Computed properties of Ti3Cu4SiGe (P-62m)

Ti3Cu4SiGe was built from Hf3Cu4Si2 (P-62m) by replacing 50% of the Si by Ge in an ordered pattern, then replacing Hf by Ti, then rearranging the Ge and Si atoms into a pattern of space group P-62m.

VASP relaxed the cell in r2SCAN, with PBE PAW potentials (Si, Ti_sv, Cu, Ge_d), a 500 eV cutoff, Gaussian smearing of 0.1 eV. A copy was also relaxed with PBEsol (VASP) and the machine-learned potential PET-OMAD-S.

Computing times, on virtual CPUs of a shared Intel Xeon server
Method | k-points | One run
r2SCAN (VASP) | 6×6×4 | not given
r2SCAN (GPAW) | 6×6×4 | 4.7 min on 8 CPUs
PBEsol (VASP) | 6×6×4 | not given
OFR2 (VASP) | 6×6×4 | not given
PET-OMAD-S | n/a | under 1 s on 1 CPU
One run is the wall time to compute the 18-atom cell from scratch, at fixed geometry with those k-points, plus any analysis of its bands, orbitals and charges, which differs between methods.

The density of states is a broadened average over interpolated bands, and can be 20% or more from the value at the Fermi level itself. The k-mesh alone can make changes of about 3% in the density of states, so its trend here is hardly resolved.

The crystal is hexagonal (P-62m). Its primitive cell in extended XYZ format, in Å:
18
Lattice="6.1163 0 0 -3.0581 5.2968 0 0 0 7.6544" pbc="T T T"
Ge 0 3.531 1.914
Ge 3.058 1.766 1.914
Si 0 3.531 5.741
Si 3.058 1.766 5.741
Cu 0 0 7.634
Cu 0 0 3.848
Cu 4.648 0 1.914
Cu 4.595 0 5.741
Cu 0.734 1.272 1.914
Cu 0.76 1.317 5.741
Cu -2.324 4.025 1.914
Cu -2.298 3.98 5.741
Ti 2.546 0 7.626
Ti 2.546 0 3.856
Ti 1.785 3.092 7.626
Ti 1.785 3.092 3.856
Ti -1.273 2.205 7.626
Ti -1.273 2.205 3.856

At 0 K, PET-OMAD-S finds no imaginary vibration in a supercell of 72 atoms.

Method | Formation energy (eV/atom) | Volume per atom (Å³) | Bulk modulus (GPa) | Density of states within 0.4 eV of E_F (states/eV per atom)
r2SCAN | −0.410 | 13.78 | n/a | 0.49
PBEsol | −0.428 | 13.56 | n/a | 0.53
PET-OMAD-S | −0.434 | 13.53 | 144 | n/a

It has no band gap in r2SCAN, and the states at the Fermi level are mainly Ti d.